Relaxed structures: NiSnSb

Films of NiSnSb with (0001) faces were cut to different thicknesses. Each has the bulk's composition, and bare surfaces. Indices refer to the conventional cell of the ordered crystal (R-3m). The in-plane lattice was held at the bulk's, and all atoms relaxed.

NiSnSb (R-3m), relaxed in rMS-RPBEl (VASP):
{"group": "R-3m", "cell": {"a": 4.479, "c": 21.484}, "sites": [["Ni", "6c", 0, 0, 0.2494], ["Sb", "6c", 0, 0, 0.1227], ["Sn", "6c", 0, 0, 0.3741]]}

The (0001) surface of NiSnSb (R-3m), 7.0 Å film, relaxed in r2SCAN (our DFT code):
6
Lattice="4.523 0 0 -2.2615 3.917 0 0 0 18.1502" pbc="T T F"
Sb 2.262 1.306 6.441
Ni 0 0 7.455
Sn 0 2.611 8.093
Sn 0 0 10.057
Ni 0 2.611 10.695
Sb 2.262 1.306 11.709

The (0001) surface of NiSnSb (R-3m), 7.0 Å film, relaxed in PBEsol (VASP):
6
Lattice="4.4889 0 0 -2.2444 3.8875 0 0 0 18.1502" pbc="T T F"
Sb 2.244 1.296 6.463
Ni 0 0 7.436
Sn 0 2.592 8.114
Sn 0 0 10.036
Ni 0 2.592 10.714
Sb 2.244 1.296 11.688

The (0001) surface of NiSnSb (R-3m), 7.0 Å film, relaxed in LDA (our DFT code):
6
Lattice="4.452 0 0 -2.226 3.8556 0 0 0 18.1502" pbc="T T F"
Sb 2.226 1.285 6.492
Ni 0 0 7.461
Sn 0 2.57 8.121
Sn 0 0 10.029
Ni 0 2.57 10.689
Sb 2.226 1.285 11.658

The (0001) surface of NiSnSb (R-3m), 7.0 Å film, relaxed in rMS-RPBEl (VASP):
6
Lattice="4.4798 0 0 -2.2399 3.8796 0 0 0 18.1502" pbc="T T F"
Sb 2.24 1.293 6.407
Ni 0 0 7.431
Sn 0 2.586 8.097
Sn 0 0 10.053
Ni 0 2.586 10.719
Sb 2.24 1.293 11.744

The (0001) surface of NiSnSb (R-3m), 14.1 Å film, relaxed in r2SCAN (our DFT code):
12
Lattice="4.523 0 0 -2.2615 3.917 0 0 0 25.1838" pbc="T T F"
Sb 2.262 1.306 6.432
Ni 0 0 7.415
Sn 0 2.611 8.135
Sn 0 0 9.985
Ni 0 2.611 10.842
Sb 2.262 1.306 11.64
Sb 0 2.611 13.544
Ni 2.262 1.306 14.341
Sn 0 0 15.199
Sn 2.262 1.306 17.049
Ni 0 0 17.768
Sb 0 2.611 18.751

The (0001) surface of NiSnSb (R-3m), 14.1 Å film, relaxed in PBEsol (VASP):
12
Lattice="4.4889 0 0 -2.2444 3.8875 0 0 0 25.1838" pbc="T T F"
Sb 2.244 1.296 6.464
Ni 0 0 7.414
Sn 0 2.592 8.158
Sn 0 0 9.991
Ni 0 2.592 10.852
Sb 2.244 1.296 11.651
Sb 0 2.592 13.533
Ni 2.244 1.296 14.332
Sn 0 0 15.193
Sn 2.244 1.296 17.025
Ni 0 0 17.77
Sb 0 2.592 18.72

The (0001) surface of NiSnSb (R-3m), 14.1 Å film, relaxed in LDA (our DFT code):
12
Lattice="4.452 0 0 -2.226 3.8556 0 0 0 25.1838" pbc="T T F"
Sb 2.226 1.285 6.532
Ni 0 0 7.48
Sn 0 2.57 8.205
Sn 0 0 10.023
Ni 0 2.57 10.868
Sb 2.226 1.285 11.659
Sb 0 2.57 13.525
Ni 2.226 1.285 14.316
Sn 0 0 15.161
Sn 2.226 1.285 16.979
Ni 0 0 17.704
Sb 0 2.57 18.652

The (0001) surface of NiSnSb (R-3m), 14.1 Å film, relaxed in rMS-RPBEl (VASP):
12
Lattice="4.4798 0 0 -2.2399 3.8796 0 0 0 25.1838" pbc="T T F"
Sb 2.24 1.293 6.34
Ni 0 0 7.326
Sn 0 2.586 8.078
Sn 0 0 9.926
Ni 0 2.586 10.805
Sb 2.24 1.293 11.638
Sb 0 2.586 13.546
Ni 2.24 1.293 14.379
Sn 0 0 15.258
Sn 2.24 1.293 17.106
Ni 0 0 17.858
Sb 0 2.586 18.844

The (0001) surface of NiSnSb (R-3m), 21.1 Å film, relaxed in r2SCAN (our DFT code):
18
Lattice="4.523 0 0 -2.2615 3.917 0 0 0 32.2173" pbc="T T F"
Sb 2.262 1.306 6.384
Ni 0 0 7.366
Sn 0 2.611 8.096
Sn 0 0 9.943
Ni 0 2.611 10.78
Sb 2.262 1.306 11.615
Sb 0 2.611 13.523
Ni 2.262 1.306 14.318
Sn 0 0 15.237
Sn 2.262 1.306 16.981
Ni 0 0 17.899
Sb 0 2.611 18.694
Sb 0 0 20.603
Ni 0 2.611 21.437
Sn 2.262 1.306 22.274
Sn 0 2.611 24.122
Ni 2.262 1.306 24.851
Sb 0 0 25.834

The (0001) surface of NiSnSb (R-3m), 21.1 Å film, relaxed in PBEsol (VASP):
18
Lattice="4.4889 0 0 -2.2444 3.8875 0 0 0 32.2173" pbc="T T F"
Sb 2.244 1.296 6.431
Ni 0 0 7.38
Sn 0 2.592 8.134
Sn 0 0 9.964
Ni 0 2.592 10.802
Sb 2.244 1.296 11.638
Sb 0 2.592 13.523
Ni 2.244 1.296 14.319
Sn 0 0 15.239
Sn 2.244 1.296 16.978
Ni 0 0 17.899
Sb 0 2.592 18.694
Sb 0 0 20.579
Ni 0 2.592 21.415
Sn 2.244 1.296 22.254
Sn 0 2.592 24.083
Ni 2.244 1.296 24.837
Sb 0 0 25.787

The (0001) surface of NiSnSb (R-3m), 21.1 Å film, relaxed in LDA (our DFT code):
18
Lattice="4.452 0 0 -2.226 3.8556 0 0 0 32.2173" pbc="T T F"
Sb 2.226 1.285 6.537
Ni 0 0 7.484
Sn 0 2.57 8.219
Sn 0 0 10.033
Ni 0 2.57 10.859
Sb 2.226 1.285 11.686
Sb 0 2.57 13.554
Ni 2.226 1.285 14.341
Sn 0 0 15.248
Sn 2.226 1.285 16.97
Ni 0 0 17.876
Sb 0 2.57 18.663
Sb 0 0 20.531
Ni 0 2.57 21.358
Sn 2.226 1.285 22.184
Sn 0 2.57 23.998
Ni 2.226 1.285 24.733
Sb 0 0 25.68

The (0001) surface of NiSnSb (R-3m), 21.1 Å film, relaxed in rMS-RPBEl (VASP):
18
Lattice="4.4798 0 0 -2.2399 3.8796 0 0 0 32.2173" pbc="T T F"
Sb 2.24 1.293 6.258
Ni 0 0 7.241
Sn 0 2.586 8.003
Sn 0 0 9.848
Ni 0 2.586 10.712
Sb 2.24 1.293 11.574
Sb 0 2.586 13.476
Ni 2.24 1.293 14.303
Sn 0 0 15.237
Sn 2.24 1.293 16.98
Ni 0 0 17.914
Sb 0 2.586 18.741
Sb 0 0 20.643
Ni 0 2.586 21.506
Sn 2.24 1.293 22.369
Sn 0 2.586 24.214
Ni 2.24 1.293 24.976
Sb 0 0 25.96
